Relaxed structures: NaLaVO4

Shear strain was applied to NaLaVO4 between [001] and [100]. The strain is the decrease of the right angle between them, in hundredths of a radian. Only the atoms relaxed in the strained cells.

NaLaVO4 (I4mm), spin-polarized, unstable to distortion according to a learned potential, relaxed in PBE (GPAW):
{"group": "I4mm", "cell": {"a": 3.807, "c": 12.27}, "sites": [["La", "2a", 0, 0, 0.6472], ["Na", "2a", 0, 0, 0.3543], ["O", "2a", 0, 0, 0.164], ["O", "2a", 0, 0, 0.8384], ["O", "4b", 0, 0.5, 0.0036], ["V", "2a", 0, 0, 0.9887]]}

NaLaVO4 (I4mm), +1.8% shear strain between [001] and [100], spin-polarized, relaxed in PBE (GPAW):
{"group": "Cm", "cell": {"a": 12.782, "b": 3.808, "c": 3.808, "beta": 106.3}, "sites": [["La", "2a", 0.3528, 0, 0.3555], ["Na", "2a", 0.1457, 0.5, 0.6472], ["O", "2a", 0.1615, 0, 0.1565], ["O", "2a", 0.336, 0.5, 0.8414], ["O", "2a", 0.4963, 0, 0.9944], ["O", "2a", 0.4963, 0.5, 0.4953], ["V", "2a", 0.0114, 0, 0.0098]]}

NaLaVO4 (I4mm), +3.6% shear strain between [001] and [100], spin-polarized, relaxed in PBE (GPAW):
{"group": "Cm", "cell": {"a": 12.718, "b": 3.808, "c": 3.808, "beta": 105.35}, "sites": [["La", "2a", 0.3528, 0, 0.3581], ["Na", "2a", 0.1458, 0.5, 0.6487], ["O", "2a", 0.1615, 0, 0.1515], ["O", "2a", 0.336, 0.5, 0.8468], ["O", "2a", 0.4963, 0, 0.9925], ["O", "2a", 0.4963, 0.5, 0.4942], ["V", "2a", 0.0114, 0, 0.0082]]}

NaLaVO4 (I4mm), +5.4% shear strain between [001] and [100], spin-polarized, relaxed in PBE (GPAW):
{"group": "Cm", "cell": {"a": 12.654, "b": 3.808, "c": 3.809, "beta": 104.4}, "sites": [["La", "2a", 0.3527, 0, 0.3607], ["Na", "2a", 0.1459, 0.5, 0.6502], ["O", "2a", 0.1616, 0, 0.1464], ["O", "2a", 0.336, 0.5, 0.8524], ["O", "2a", 0.4962, 0, 0.9906], ["O", "2a", 0.4962, 0.5, 0.4931], ["V", "2a", 0.0114, 0, 0.0066]]}
